Relaxed structures: Y2Mn2AlSb

In Y2Mn2AlSb, every Mn atom was replaced by V, Fe or Re. Each began in the structure of Y2Mn2AlSb, and the atoms and the lattice relaxed within its symmetry.

Y2Mn2AlSb (Amm2), spin-polarized, relaxed in r2SCAN (doubtful):
{"group": "Amm2", "cell": {"a": 5.962, "b": 4.099, "c": 10.997}, "sites": [["Al", "2b", 0.5, 0, 0.3446], ["Mn", "4c", 0.2626, 0, 0.7554], ["Sb", "2a", 0, 0, 0.154], ["Y", "2a", 0, 0, 0.4426], ["Y", "2b", 0.5, 0, 0.0479]]}

Y2Fe2AlSb (Amm2), spin-polarized, relaxed in r2SCAN (doubtful):
{"group": "Amm2", "cell": {"a": 5.806, "b": 3.942, "c": 10.926}, "sites": [["Al", "2b", 0.5, 0, 0.6557], ["Fe", "4c", 0.2842, 0, 0.2487], ["Sb", "2a", 0, 0, 0.8414], ["Y", "2a", 0, 0, 0.5629], ["Y", "2b", 0.5, 0, 0.9427]]}

Y2Re2AlSb (Amm2), relaxed in r2SCAN:
{"group": "Amm2", "cell": {"a": 5.666, "b": 4.228, "c": 10.528}, "sites": [["Al", "2b", 0.5, 0, 0.6662], ["Re", "4c", 0.2834, 0, 0.2454], ["Sb", "2a", 0, 0, 0.837], ["Y", "2a", 0, 0, 0.5503], ["Y", "2b", 0.5, 0, 0.9558]]}

Y2Re2AlSb (Amm2), held on the lattice of Y2Mn2AlSb, relaxed in PBEsol:
{"group": "Amm2", "cell": {"a": 5.721, "b": 3.928, "c": 10.861}, "sites": [["Al", "2b", 0.5, 0, 0.6492], ["Re", "4c", 0.2854, 0, 0.2497], ["Sb", "2a", 0, 0, 0.8476], ["Y", "2a", 0, 0, 0.5644], ["Y", "2b", 0.5, 0, 0.9395]]}

Y2Re2AlSb (Amm2), held on the lattice of Y2Mn2AlSb, relaxed in r2SCAN:
{"group": "Amm2", "cell": {"a": 5.964, "b": 4.099, "c": 10.998}, "sites": [["Al", "2b", 0.5, 0, 0.3453], ["Re", "4c", 0.2976, 0, 0.7489], ["Sb", "2a", 0, 0, 0.1587], ["Y", "2a", 0, 0, 0.4396], ["Y", "2b", 0.5, 0, 0.0587]]}
